Relaxed structures: KLiH2O2

In KLiH2O2, every O atom was replaced by S or Se. Each began in the structure of KLiH2O2, and the atoms and the lattice relaxed within its symmetry.

KLiH2O2 (P-4m2), unstable to distortion according to a learned potential, relaxed in PBEsol (Quantum ESPRESSO):
{"group": "P-4m2", "cell": {"a": 4.68, "c": 3.085}, "sites": [["H", "2g", 0, 0.5, 0.5851], ["K", "1b", 0.5, 0.5, 0], ["Li", "1a", 0, 0, 0], ["O", "2g", 0, 0.5, 0.2653]]}
